Relaxed structures from a DFT study of C on Sn's site in SnO (P4/nmm)

They can include metastable forms and reference structures, such as a clean host or a free molecule. Learned potentials proposed many of the starting structures, and made any amorphous part.

A periodic cell (CO24Sn23), relaxed in r2SCAN+rVV10:
48
Lattice="7.5891 -3.7946 4.7668 3.7946 7.5891 -4.7668 -3.7946 7.5891 4.7668" pbc="T T T"
Sn 2.932 2.919 -1.23
Sn 6.579 6.646 -1.21
Sn 2.82 6.677 -1.174
Sn 2.858 10.402 -1.222
O 10.233 4.73 -0.095
O 0.948 10.465 -0.081
O 0.923 14.027 -0.12
O 4.732 2.786 -0.023
O 2.783 4.72 -0.032
O 6.632 4.739 -0.032
O 4.696 6.624 -0.022
O 6.6 8.541 -0.034
O 2.825 8.557 -0.018
O 8.498 2.79 0.091
O 0.948 6.674 0.061
O 2.662 1.09 0.328
O 1.148 2.608 0.34
C 1.688 1.641 1.044
Sn 4.754 4.748 1.131
Sn 4.734 8.547 1.148
Sn 0.936 8.615 1.13
Sn 0.926 12.335 1.105
Sn 4.824 0.944 1.238
Sn 8.547 4.732 1.155
Sn 0.956 4.826 1.228
Sn 2.803 2.807 3.544
Sn 6.533 -1.06 3.639
Sn 6.673 2.817 3.631
Sn -1.052 6.56 3.646
Sn 2.797 6.653 3.634
Sn 6.604 6.658 3.577
Sn 2.901 10.409 3.626
Sn 6.646 10.46 3.66
O 4.68 -0.889 4.713
O 0.954 2.818 4.733
O 4.79 2.8 4.745
O -0.893 4.696 4.723
O 6.641 4.764 4.733
O 4.706 6.604 4.737
O 6.765 0.846 4.788
O 2.791 4.76 4.751
O 0.849 6.741 4.808
O 2.848 8.507 4.814
O 6.575 8.482 4.796
Sn 4.721 0.941 5.89
Sn 0.941 4.717 5.9
Sn 4.722 4.72 5.877
Sn 4.751 8.491 5.948

A periodic cell (CO24Sn23, charge +2), relaxed in r2SCAN+rVV10:
48
Lattice="7.5891 -3.7946 4.7668 3.7946 7.5891 -4.7668 -3.7946 7.5891 4.7668" pbc="T T T"
C 3.941 7.922 -3.736
Sn 2.796 6.752 -1.274
Sn 2.931 2.957 -1.206
Sn 6.527 6.666 -1.21
Sn 2.824 10.498 -1.204
O 4.601 6.645 -0.067
O 2.807 8.614 -0.095
O 4.733 2.843 -0.007
O 8.55 2.995 -0.018
O 2.693 4.692 -0.015
O 6.558 4.817 0.042
O 6.577 8.508 0.015
O 0.924 10.503 0
O 0.917 6.73 0.092
O 2.982 0.745 0.21
O 1.998 1.806 0.272
O 10.6 4.758 0.308
O 0.619 14.508 0.317
Sn 4.653 4.787 1.145
Sn 0.947 8.63 1.133
Sn 4.667 8.569 1.101
Sn 4.912 0.977 1.172
Sn 8.402 4.821 1.218
Sn 0.911 12.335 1.201
Sn 0.997 4.967 1.254
Sn 6.533 10.407 3.53
Sn 6.578 -0.903 3.603
Sn 2.846 2.819 3.563
Sn 6.679 2.865 3.622
Sn -0.839 6.659 3.631
Sn 2.932 6.669 3.56
Sn 6.631 6.667 3.588
Sn 2.835 10.527 3.601
O 4.766 -0.972 4.673
O 4.818 2.75 4.737
O 0.912 2.925 4.741
O 2.907 4.729 4.693
O 6.637 4.782 4.724
O 1.031 6.676 4.7
O 2.908 8.616 4.681
O 6.641 8.603 4.71
O 6.853 0.829 4.777
O -1.036 4.891 4.816
O 4.761 6.683 4.767
Sn 4.709 0.928 5.902
Sn 4.769 4.737 5.887
Sn 1.01 4.778 5.871
Sn 4.762 8.592 5.896

A periodic cell (CO24Sn23, charge -2), relaxed in r2SCAN+rVV10:
48
Lattice="7.5891 -3.7946 4.7668 3.7946 7.5891 -4.7668 -3.7946 7.5891 4.7668" pbc="T T T"
Sn 2.824 6.641 -1.175
Sn 6.594 6.624 -1.234
Sn 2.892 10.402 -1.228
Sn 2.764 2.727 -1.086
O 0.935 14.025 -0.259
O 10.247 4.702 -0.233
O 4.715 2.748 -0.052
O 6.635 4.707 -0.061
O 0.967 10.464 -0.096
O 2.762 4.677 -0.049
O 4.702 6.594 -0.028
O 2.865 8.554 -0.025
O 0.964 6.712 0.065
O 1.099 2.663 0.632
O 2.603 1.137 0.676
Sn 0.945 12.383 1.044
Sn 4.727 4.705 1.101
Sn 8.593 4.738 1.07
Sn 4.758 8.552 1.13
Sn 0.975 8.643 1.179
Sn 4.861 0.924 1.251
Sn 0.92 4.871 1.289
C 1.631 1.7 1.373
Sn -1.045 6.488 3.439
Sn 6.561 -1.068 3.494
Sn 6.642 10.425 3.541
Sn 2.782 2.813 3.562
Sn 6.663 2.824 3.645
Sn 2.812 6.648 3.609
Sn 6.608 6.598 3.572
Sn 2.869 10.381 3.558
O 4.73 -0.892 4.668
O 2.807 0.932 4.674
O -0.865 4.719 4.719
O 0.804 6.808 4.725
O 6.581 8.472 4.727
O 6.766 0.888 4.783
O 0.974 2.842 4.756
O 4.78 2.82 4.79
O 2.759 4.821 4.778
O 6.645 4.762 4.806
O 4.716 6.605 4.753
O 2.878 8.501 4.783
O 4.72 10.376 4.772
Sn 4.767 0.924 5.913
Sn 4.713 4.744 5.933
Sn 0.921 4.827 5.939
Sn 4.772 8.532 5.927

A periodic cell (CO24Sn23, charge -1, atomic moments summing to 0.5 μB), relaxed in r2SCAN+rVV10:
48
Lattice="7.5891 -3.7946 4.7668 3.7946 7.5891 -4.7668 -3.7946 7.5891 4.7668" pbc="T T T"
Sn 6.596 6.631 -1.231
Sn 2.828 6.661 -1.172
Sn 2.871 10.41 -1.235
Sn 2.845 2.821 -1.128
O 0.944 14.029 -0.195
O 10.257 4.724 -0.149
O 0.956 10.468 -0.097
O 4.721 2.762 -0.018
O 8.508 2.799 0.041
O 2.78 4.711 -0.03
O 6.631 4.724 -0.048
O 4.71 6.622 -0.029
O 2.848 8.566 -0.027
O 0.958 6.693 0.058
O 1.137 2.658 0.529
O 2.633 1.117 0.56
Sn 4.75 4.74 1.124
Sn 8.575 4.741 1.113
Sn 0.955 8.633 1.146
Sn 4.759 8.564 1.113
Sn 0.941 12.359 1.067
Sn 4.844 0.926 1.255
C 1.696 1.715 1.276
Sn 0.931 4.857 1.266
Sn 2.801 2.814 3.52
Sn -1.038 6.519 3.528
Sn 6.552 -1.062 3.567
Sn 6.668 2.823 3.639
Sn 6.608 6.634 3.566
Sn 2.81 6.659 3.622
Sn 2.876 10.398 3.6
Sn 6.655 10.459 3.606
O 4.707 -0.895 4.682
O 2.82 0.956 4.671
O 0.979 2.842 4.708
O -0.877 4.708 4.713
O 4.721 6.615 4.742
O 6.77 0.857 4.782
O 4.801 2.812 4.778
O 2.782 4.81 4.769
O 6.647 4.768 4.758
O 0.824 6.777 4.766
O 2.865 8.507 4.806
O 6.584 8.49 4.751
Sn 4.747 0.935 5.894
Sn 4.723 4.735 5.899
Sn 0.936 4.772 5.913
Sn 4.77 8.518 5.931

A periodic cell (CO24Sn23, charge +1, atomic moments summing to 0.5 μB), relaxed in r2SCAN+rVV10:
48
Lattice="7.5891 -3.7946 4.7668 3.7946 7.5891 -4.7668 -3.7946 7.5891 4.7668" pbc="T T T"
C 3.944 7.856 -3.724
Sn 2.805 6.718 -1.278
Sn 2.87 2.954 -1.165
Sn 6.616 6.657 -1.215
Sn 2.821 10.49 -1.203
O 4.662 6.662 -0.109
O 2.825 8.588 -0.106
O 4.729 2.86 -0.007
O 8.554 2.967 -0.031
O 2.763 4.747 -0.022
O 6.595 4.813 0.037
O 0.915 6.714 0.048
O 6.615 8.518 -0.043
O 0.944 10.477 0.013
O 3.007 0.689 0.263
O 2.017 1.772 0.319
O 10.607 4.694 0.327
O 0.622 14.453 0.314
Sn 4.678 4.801 1.127
Sn 0.969 8.587 1.138
Sn 4.701 8.558 1.057
Sn 4.924 0.972 1.213
Sn 8.437 4.813 1.218
Sn 0.92 4.86 1.152
Sn 0.92 12.305 1.21
Sn 2.835 2.858 3.539
Sn 2.892 6.662 3.545
Sn 6.532 10.387 3.516
Sn 6.625 2.939 3.615
Sn 6.633 6.649 3.606
Sn -0.814 6.655 3.62
Sn 2.816 10.519 3.602
Sn 6.757 -0.848 3.721
O 4.829 -0.983 4.713
O 0.91 2.913 4.723
O 4.724 2.871 4.747
O 2.858 4.76 4.686
O 1.036 6.667 4.723
O 4.737 6.68 4.745
O 2.886 8.614 4.667
O 6.643 8.573 4.713
O 6.614 1.055 4.751
O 6.627 4.798 4.8
O -1.041 4.886 4.802
Sn 4.696 0.98 5.882
Sn 1.006 4.781 5.888
Sn 4.709 4.768 5.908
Sn 4.74 8.592 5.874

A periodic cell (CO24Sn23), relaxed in r2SCAN+rVV10:
48
Lattice="7.5891 -3.7946 4.7668 3.7946 7.5891 -4.7668 -3.7946 7.5891 4.7668" pbc="T T T"
Sn 2.889 6.661 -1.227
Sn 6.639 6.667 -1.225
Sn 2.791 10.388 -1.202
Sn 2.74 2.925 -1.087
O 0.899 3.101 -0.119
O 6.601 4.627 -0.056
O 10.19 4.757 -0.105
O 0.936 6.603 -0.128
O 2.731 12.336 -0.065
O 2.931 4.807 -0.024
O 4.818 6.672 -0.032
O 2.854 8.509 -0.005
O 4.643 2.727 0.081
O 8.422 6.683 0.091
O 0.94 10.367 0.059
O 2.579 0.83 0.275
C 1.644 0.29 1.04
Sn 8.492 4.736 1.126
Sn 0.899 4.78 1.104
Sn 4.775 4.764 1.129
Sn 0.919 8.449 1.113
Sn 4.777 8.57 1.069
Sn 0.956 12.243 1.225
Sn 4.788 0.925 1.288
Sn 2.802 2.908 3.493
Sn -0.955 6.578 3.526
Sn 6.574 2.819 3.571
Sn 2.834 6.706 3.604
Sn 6.697 6.66 3.576
Sn 2.749 10.336 3.646
Sn 6.531 10.547 3.602
Sn 6.608 -0.961 3.689
O 2.807 1.03 4.606
O 0.899 2.903 4.669
O 4.651 2.929 4.71
O 6.63 4.703 4.689
O 2.808 4.856 4.722
O 0.838 6.7 4.701
O 4.834 6.722 4.702
O 6.811 8.646 4.744
O 4.694 10.307 4.68
O 6.512 1.02 4.832
O 2.825 8.478 4.908
O -2.679 6.862 5.155
Sn 0.913 4.769 5.849
Sn 4.633 1.013 5.901
Sn 4.731 4.788 5.851
Sn 4.82 8.54 5.911

A periodic cell (CO24Sn23, charge +2), relaxed in r2SCAN+rVV10:
48
Lattice="7.5891 -3.7946 4.7668 3.7946 7.5891 -4.7668 -3.7946 7.5891 4.7668" pbc="T T T"
O 4.806 6.923 -3.997
Sn 2.831 6.645 -1.23
Sn 6.581 6.707 -1.217
Sn 2.774 10.381 -1.189
Sn 2.744 2.898 -1.04
O 6.578 4.716 -0.222
O 0.903 6.571 -0.155
O 0.91 3.072 -0.053
O 10.19 4.785 -0.103
O 4.808 6.682 -0.088
O 8.34 6.72 -0.072
O 2.682 12.379 -0.099
O 2.913 4.792 0.002
O 2.827 8.498 -0.003
O 4.684 2.688 0.116
O 0.924 10.358 0.061
O 2.584 0.914 0.788
Sn 8.448 4.765 1.035
Sn 0.844 4.791 1.081
Sn 4.787 4.772 1.1
Sn 0.89 8.425 1.08
Sn 4.749 8.582 1.069
Sn 0.935 12.169 1.241
C 1.935 -0.022 1.299
Sn 4.933 0.906 1.312
Sn -0.826 6.452 3.352
Sn 6.559 2.819 3.513
Sn 2.761 3.004 3.527
Sn 6.705 6.657 3.53
Sn 6.675 -0.979 3.637
Sn 2.882 6.69 3.575
Sn 2.747 10.319 3.594
Sn 6.539 10.565 3.612
O 2.761 1.052 4.54
O 6.643 4.685 4.62
O 0.821 6.736 4.634
O 4.641 2.934 4.668
O 0.857 2.963 4.738
O 4.87 6.704 4.68
O 4.664 10.344 4.666
O 6.512 0.99 4.755
O 2.779 4.879 4.78
O 2.879 8.451 4.844
O 6.838 8.7 4.753
Sn 4.622 1.019 5.799
Sn 0.869 4.836 5.864
Sn 4.767 4.799 5.85
Sn 4.846 8.541 5.883

A periodic cell (CO50Sn49), relaxed in r2SCAN+rVV10:
100
Lattice="0 -11.3837 4.7668 -7.5891 3.7946 9.5336 -11.3837 3.7946 -4.7668" pbc="T T T"
Sn -12.316 2.825 -1.19
Sn -8.519 2.828 -1.189
Sn -12.332 -0.961 -1.121
Sn -8.502 -0.926 -1.109
O -10.467 -4.556 -0.099
O -4.835 -2.94 0.038
O -8.465 -2.833 -0.02
O -2.914 -1.096 -0.027
O -10.406 -0.96 0.004
O -12.324 0.936 0.009
O -4.7 0.922 -0.02
O -14.227 2.832 -0.019
O -10.417 2.822 -0.045
O -12.396 -2.781 0.071
O -6.617 -0.939 0.074
O -8.509 0.943 0.057
C -9.734 -7.333 1.021
Sn -14.233 0.954 1.145
Sn -14.214 4.727 1.117
Sn -10.464 -2.871 1.155
Sn -6.668 -2.881 1.201
Sn -2.859 -2.883 1.178
Sn -10.423 0.944 1.155
Sn -6.602 0.964 1.182
Sn -2.836 0.951 1.169
Sn -6.542 -6.665 1.263
Sn -12.302 -4.768 3.584
Sn -8.556 -4.762 3.58
Sn -4.771 -4.727 3.629
Sn -12.329 -0.954 3.605
Sn -4.756 -0.959 3.608
Sn -8.542 -0.931 3.61
Sn -16.132 2.818 3.632
Sn -12.356 2.837 3.61
Sn -8.536 2.826 3.601
Sn -0.946 -8.575 3.681
Sn -4.697 -8.53 3.662
O -1.185 -10.463 4.652
O -12.317 -6.669 4.747
O -8.529 -6.68 4.728
O -14.203 -4.764 4.737
O -2.877 -4.701 4.745
O -12.304 -2.867 4.745
O -8.562 -2.833 4.734
O -4.73 0.939 4.749
O -10.46 2.829 4.731
O -6.585 -8.547 4.782
O -4.763 -6.594 4.781
O -10.421 -4.771 4.775
O -6.679 -4.735 4.771
O -4.777 -2.84 4.786
O -14.217 -0.979 4.77
O -10.444 -0.922 4.773
O -6.655 -0.938 4.775
O -16.117 0.912 4.759
O -12.362 0.954 4.775
O -8.541 0.964 4.799
O -6.628 2.836 4.754
O -14.259 2.854 4.799
O -16.163 4.767 4.763
O -12.34 4.757 4.767
O -2.886 -8.477 4.889
O -17.831 6.833 5.103
Sn -10.42 -6.681 5.893
Sn -6.654 -6.646 5.912
Sn -14.206 -2.876 5.905
Sn -10.426 -2.848 5.906
Sn -6.676 -2.847 5.916
Sn -14.238 0.919 5.928
Sn -10.448 0.957 5.917
Sn -6.628 0.952 5.921
Sn -14.22 4.745 5.935
Sn -2.873 -6.587 5.963
Sn -17.996 4.656 6.047
Sn -16.043 -4.829 8.323
Sn -4.732 -8.545 8.363
Sn -8.543 -4.758 8.387
Sn -4.735 -4.776 8.371
Sn -12.281 -4.728 8.404
Sn -12.373 -0.988 8.417
Sn -16.224 -0.903 8.432
Sn -8.488 -0.904 8.413
Sn -12.38 2.804 8.401
Sn -8.65 2.89 8.417
O -8.548 -6.674 9.527
O -4.733 -6.658 9.545
O -6.649 -4.773 9.521
O -14.232 -4.685 9.507
O -8.516 -2.842 9.529
O -10.383 -0.899 9.511
O -10.411 -4.757 9.594
O -12.271 -2.841 9.607
O -14.32 -1.102 9.597
O -6.608 -0.984 9.613
O -8.401 1.02 9.62
O -16.33 -3.019 9.836
Sn -10.432 -6.675 10.688
Sn -6.644 -6.664 10.681
Sn -6.628 -2.901 10.697
Sn -10.367 -2.832 10.727

A periodic cell (CO24Sn23), relaxed in r2SCAN+rVV10:
48
Lattice="7.5891 -3.7946 4.7668 3.7946 7.5891 -4.7668 -3.7946 7.5891 4.7668" pbc="T T T"
Sn 2.808 2.997 -1.257
Sn 2.959 6.675 -1.234
Sn 2.959 10.314 -1.247
Sn 6.688 6.585 -1.097
O 0.964 3.105 -0.267
O 0.96 6.619 -0.152
O 10.311 4.707 -0.128
O 2.957 4.796 -0.121
O 1.036 10.393 -0.144
O 6.599 4.592 -0.003
O 4.833 6.625 0.034
O 2.92 8.477 -0.023
O 4.574 2.658 0.053
O 8.501 6.607 0.107
O 4.774 10.379 0.057
Sn 0.931 4.76 1.016
Sn 1.002 12.301 0.987
O 1.74 0.947 1.075
Sn 8.617 4.642 1.118
Sn 4.739 4.701 1.142
Sn 0.981 8.522 1.061
Sn 4.802 8.506 1.184
Sn 4.873 0.925 1.33
C 1.265 0.918 2.123
Sn -0.987 6.482 3.461
Sn 6.672 6.606 3.513
Sn 6.636 -1.027 3.637
Sn 2.828 2.886 3.648
Sn 6.6 2.852 3.578
Sn 2.766 6.69 3.616
Sn 2.823 10.334 3.639
Sn 6.716 10.485 3.564
O -2.774 6.404 4.514
O -0.823 4.658 4.551
O 4.744 6.64 4.64
O 6.547 0.989 4.742
O 6.647 4.745 4.712
O 6.685 8.459 4.684
O 4.763 10.309 4.716
O 2.902 0.962 4.771
O 4.693 2.944 4.779
O 2.705 4.867 4.774
O 0.706 6.84 4.798
O 2.849 8.486 4.919
Sn 4.738 0.949 5.922
Sn 0.872 4.745 5.911
Sn 4.736 4.814 5.875
Sn 4.861 8.491 5.856

A periodic cell (CO50Sn49), relaxed in r2SCAN+rVV10:
100
Lattice="0 -11.3837 4.7668 -7.5891 3.7946 9.5336 -11.3837 3.7946 -4.7668" pbc="T T T"
Sn -12.311 -0.955 -1.165
Sn -8.469 -0.842 -1.166
Sn -12.284 2.846 -1.151
Sn -8.508 2.863 -1.056
O -10.383 -4.489 -0.232
O -8.403 -2.761 -0.126
O -4.883 -2.967 -0.014
O -12.346 -2.779 0.042
O -2.941 -1.053 0.048
O -10.371 -0.937 -0.049
O -12.307 0.932 -0.001
O -4.683 0.992 -0.031
O -14.203 2.854 -0.014
O -6.572 -0.879 0.062
O -8.5 0.976 0.08
O -10.437 2.852 0.066
O -9.622 -6.646 1.013
Sn -10.418 -2.846 1.084
Sn -14.21 0.951 1.138
Sn -2.786 0.95 1.126
Sn -14.222 4.767 1.097
Sn -2.891 -2.9 1.16
Sn -6.678 -2.843 1.162
Sn -10.427 0.928 1.174
Sn -6.559 0.98 1.197
Sn -6.514 -6.646 1.318
C -10.091 -6.665 2.058
Sn -0.908 -8.587 3.623
Sn -12.284 -4.737 3.593
Sn -12.31 -0.961 3.579
Sn -8.539 -0.925 3.612
Sn -4.726 -0.943 3.592
Sn -16.057 2.801 3.57
Sn -12.346 2.857 3.618
Sn -8.568 2.865 3.622
Sn -4.698 -8.486 3.662
Sn -8.513 -4.729 3.696
Sn -4.767 -4.73 3.659
O -17.993 6.369 4.509
O -1.109 -10.464 4.632
O -14.208 -4.732 4.707
O -2.861 -4.709 4.729
O -14.22 -0.959 4.714
O -16.095 0.95 4.742
O -12.327 0.925 4.734
O -4.719 0.962 4.715
O -6.641 2.85 4.72
O -15.984 4.688 4.661
O -12.418 4.868 4.738
O -6.592 -8.514 4.82
O -2.838 -8.453 4.81
O -12.315 -6.626 4.759
O -4.752 -6.593 4.826
O -10.417 -4.728 4.811
O -12.303 -2.842 4.756
O -8.527 -2.811 4.786
O -4.752 -2.818 4.784
O -10.422 -0.942 4.757
O -6.64 -0.904 4.754
O -8.563 0.988 4.795
O -14.171 2.811 4.823
O -10.5 2.893 4.787
O -8.523 -6.642 4.88
O -6.641 -4.714 4.859
Sn -2.818 -6.6 5.939
Sn -14.224 -2.845 5.89
Sn -10.433 -2.815 5.927
Sn -14.199 0.914 5.898
Sn -10.457 0.956 5.93
Sn -6.622 0.974 5.88
Sn -18.024 4.756 5.856
Sn -14.241 4.776 5.923
Sn -10.448 -6.623 5.966
Sn -6.617 -6.623 6.001
Sn -6.633 -2.791 5.951
Sn -4.731 -8.518 8.328
Sn -16.169 -4.928 8.262
Sn -16.164 -0.752 8.262
Sn -4.74 -4.751 8.354
Sn -12.363 -4.657 8.399
Sn -8.525 -4.721 8.371
Sn -12.4 -1.011 8.403
Sn -8.544 -0.897 8.355
Sn -12.33 2.85 8.4
Sn -8.532 2.863 8.387
O -8.555 -6.627 9.535
O -4.751 -6.634 9.512
O -10.416 -4.686 9.509
O -6.637 -4.726 9.532
O -8.494 -2.793 9.507
O -10.466 -0.97 9.47
O -6.585 -0.919 9.453
O -14.428 -4.531 9.556
O -14.457 -1.157 9.583
O -8.595 0.897 9.611
O -12.327 -2.844 9.684
Sn -6.61 -2.798 10.638
Sn -10.453 -6.583 10.686
Sn -6.644 -6.638 10.668
Sn -10.354 -2.814 10.712

A periodic cell (CO24Sn23), relaxed in r2SCAN+rVV10:
48
Lattice="7.5891 -3.7946 4.7668 3.7946 7.5891 -4.7668 -3.7946 7.5891 4.7668" pbc="T T T"
Sn 3.027 2.829 -1.265
Sn 6.522 6.74 -1.203
Sn 2.83 10.523 -1.152
Sn 2.752 6.65 -1.146
O 4.844 2.979 -0.156
O 0.911 14.119 -0.172
O 6.679 4.887 -0.065
O 0.912 10.546 -0.077
O 8.486 2.887 0.044
O 2.69 4.59 0.032
O 4.595 6.605 -0.025
O 2.765 8.599 -0.048
O 4.713 10.46 0.033
O 6.536 8.537 0.093
O 0.94 6.689 0.166
Sn 4.788 0.961 1.01
O 0.957 1.76 1.032
Sn 8.569 4.839 1.041
Sn 4.754 4.748 1.099
Sn 0.923 8.679 1.119
Sn 0.887 12.441 1.082
Sn 4.654 8.573 1.177
Sn 0.962 4.886 1.307
C 0.778 1.212 2.026
Sn 6.482 -0.961 3.43
Sn 2.944 10.524 3.532
Sn 6.722 2.799 3.612
Sn 2.846 6.605 3.573
Sn -0.998 6.685 3.621
Sn 6.591 6.702 3.561
Sn 6.65 10.496 3.587
Sn 2.854 2.803 3.653
O 6.4 -2.762 4.478
O 4.698 -0.756 4.545
O -0.678 8.584 4.525
O 2.839 8.558 4.596
O 4.857 2.72 4.729
O 6.659 4.787 4.69
O 4.691 6.612 4.734
O 6.53 8.549 4.746
O 6.887 0.769 4.757
O 2.907 4.662 4.751
O -0.924 4.786 4.832
O 1.026 6.594 4.752
Sn 4.763 0.905 5.903
Sn 4.785 4.724 5.875
Sn 0.962 4.76 5.909
Sn 4.688 8.557 5.879

A periodic cell (CO50Sn49), relaxed in r2SCAN+rVV10:
100
Lattice="0 -11.3837 4.7668 -7.5891 3.7946 9.5336 -11.3837 3.7946 -4.7668" pbc="T T T"
Sn -12.347 2.879 -1.161
Sn -8.553 2.885 -1.153
Sn -12.291 -0.991 -1.148
Sn -8.584 -0.98 -1.138
O -12.142 -3.058 0.048
O -4.697 -2.841 0.04
O -6.699 -1.029 -0.02
O -12.324 0.944 -0.04
O -4.783 0.946 -0.037
O -8.556 0.954 -0.024
O -14.225 2.835 0.037
O -10.448 2.878 -0.018
O -8.707 -3.008 0.051
O -2.859 -0.972 0.063
O -10.445 -0.928 0.111
O -10.392 -5.782 1.034
Sn -6.68 -6.641 1.115
Sn -6.667 0.924 1.139
Sn -2.846 0.948 1.093
Sn -6.636 -2.871 1.15
Sn -2.824 -2.845 1.193
Sn -14.184 0.927 1.151
Sn -10.443 1.019 1.16
Sn -14.243 4.744 1.195
Sn -10.437 -2.695 1.3
C -10.546 -6.324 2.03
Sn -1.158 -8.57 3.497
Sn -4.857 -8.5 3.603
Sn -4.755 -4.768 3.647
Sn -12.307 -0.952 3.644
Sn -4.711 -0.962 3.626
Sn -12.33 2.832 3.611
Sn -8.533 2.837 3.612
Sn -16.128 2.868 3.611
Sn -12.355 -4.718 3.686
Sn -8.533 -4.696 3.691
Sn -8.531 -0.962 3.662
O -1.193 -10.365 4.552
O -2.945 -8.422 4.651
O -14.232 -0.93 4.713
O -18.02 6.515 4.674
O -6.681 -8.531 4.821
O -12.355 -6.621 4.803
O -8.554 -6.62 4.806
O -4.813 -6.612 4.835
O -2.76 -4.856 4.76
O -14.251 -4.706 4.813
O -10.454 -4.71 4.844
O -6.659 -4.71 4.812
O -4.689 -2.894 4.793
O -12.349 -2.814 4.835
O -10.426 -0.95 4.805
O -6.603 -0.972 4.763
O -12.322 0.932 4.779
O -8.522 0.93 4.774
O -16.132 0.954 4.753
O -4.724 0.953 4.758
O -14.21 2.81 4.764
O -10.425 2.842 4.764
O -6.639 2.846 4.763
O -16.083 4.698 4.812
O -12.333 4.716 4.754
O -8.536 -2.811 4.858
Sn -2.857 -6.678 5.929
Sn -10.453 -6.619 5.945
Sn -14.26 -2.807 5.918
Sn -14.236 0.941 5.894
Sn -10.418 0.958 5.949
Sn -6.619 0.951 5.931
Sn -14.232 4.713 5.95
Sn -18.031 4.796 5.894
Sn -6.675 -6.62 5.975
Sn -10.441 -2.823 5.998
Sn -6.609 -2.831 5.967
Sn -15.946 -0.991 8.274
Sn -4.741 -8.531 8.384
Sn -16.177 -4.718 8.404
Sn -12.399 -4.745 8.383
Sn -8.549 -4.72 8.361
Sn -4.765 -4.725 8.357
Sn -12.273 -0.919 8.362
Sn -8.544 -0.92 8.388
Sn -12.298 2.814 8.399
Sn -8.482 2.898 8.402
O -15.88 -2.806 9.301
O -14.176 -0.834 9.434
O -8.554 -6.627 9.509
O -4.757 -6.612 9.52
O -10.474 -4.732 9.481
O -6.655 -4.729 9.514
O -12.371 -2.829 9.512
O -8.555 -2.842 9.531
O -6.648 -0.929 9.504
O -14.212 -4.799 9.615
O -10.445 -0.971 9.558
O -8.584 0.925 9.561
Sn -10.452 -6.63 10.646
Sn -6.654 -6.632 10.669
Sn -10.463 -2.857 10.658
Sn -6.65 -2.826 10.678

A periodic cell (CO24Sn23), relaxed in HSE06:
48
Lattice="7.5891 -3.7946 4.7668 3.7946 7.5891 -4.7668 -3.7946 7.5891 4.7668" pbc="T T T"
Sn 2.89 6.658 -1.209
Sn 6.644 6.665 -1.21
Sn 2.791 10.397 -1.182
Sn 2.742 2.939 -1.079
O 0.893 3.123 -0.135
O 10.163 4.755 -0.119
O 0.936 6.606 -0.132
O 2.732 12.34 -0.063
O 6.593 4.623 -0.046
O 2.934 4.806 -0.024
O 4.821 6.672 -0.025
O 2.858 8.513 -0.013
O 4.644 2.72 0.084
O 8.412 6.688 0.1
O 0.94 10.364 0.058
O 2.586 0.821 0.256
C 1.649 0.293 1.009
Sn 8.483 4.749 1.116
Sn 0.889 4.794 1.088
Sn 4.769 4.761 1.124
Sn 0.917 8.448 1.096
Sn 4.778 8.571 1.058
Sn 0.955 12.235 1.214
Sn 4.795 0.921 1.267
Sn 2.815 2.906 3.514
Sn -0.944 6.573 3.541
Sn 6.57 2.823 3.588
Sn 2.84 6.697 3.614
Sn 6.698 6.661 3.592
Sn 6.521 10.534 3.619
Sn 6.596 -0.957 3.695
Sn 2.748 10.342 3.661
O 2.806 1.029 4.61
O 0.902 2.905 4.665
O 4.654 2.931 4.72
O 6.627 4.705 4.691
O 2.811 4.86 4.734
O 0.843 6.691 4.701
O 4.838 6.718 4.705
O 4.692 10.299 4.685
O 6.504 1.028 4.833
O 6.814 8.642 4.754
O 2.827 8.472 4.899
O -2.655 6.861 5.133
Sn 0.917 4.766 5.838
Sn 4.736 4.782 5.848
Sn 4.631 1.014 5.892
Sn 4.813 8.532 5.897

A periodic cell (CO24Sn23, charge +2), relaxed in HSE06:
48
Lattice="7.5891 -3.7946 4.7668 3.7946 7.5891 -4.7668 -3.7946 7.5891 4.7668" pbc="T T T"
O 4.846 6.901 -3.918
Sn 2.82 6.64 -1.222
Sn 6.552 6.734 -1.196
Sn 2.764 10.387 -1.189
Sn 2.752 2.908 -1.017
O 6.564 4.735 -0.279
O 0.906 6.563 -0.151
O 10.166 4.796 -0.112
O 4.803 6.698 -0.087
O 8.306 6.731 -0.117
O 2.663 12.369 -0.109
O 0.919 3.083 -0.048
O 2.93 4.793 0
O 2.828 8.507 -0.018
O 0.914 10.351 0.047
O 4.706 2.683 0.115
O 2.597 0.885 0.88
Sn 8.422 4.788 1.001
Sn 0.83 4.793 1.068
Sn 4.796 4.772 1.074
Sn 0.896 8.428 1.063
Sn 4.736 8.604 1.053
Sn 0.923 12.147 1.227
Sn 4.964 0.907 1.295
C 1.968 -0.053 1.37
Sn -0.825 6.439 3.373
Sn 6.561 2.818 3.531
Sn 2.77 3.024 3.538
Sn 6.692 6.645 3.535
Sn 6.698 -0.98 3.631
Sn 2.9 6.678 3.591
Sn 2.751 10.314 3.581
Sn 6.535 10.562 3.627
O 2.738 1.067 4.521
O 6.643 4.68 4.621
O 0.827 6.721 4.615
O 4.639 2.93 4.671
O 0.852 2.974 4.722
O 4.881 6.705 4.694
O 4.658 10.347 4.658
O 6.505 0.984 4.759
O 2.789 4.884 4.797
O 2.89 8.438 4.833
O 6.833 8.711 4.763
Sn 4.608 1.016 5.779
Sn 0.874 4.832 5.836
Sn 4.774 4.789 5.849
Sn 4.844 8.545 5.873
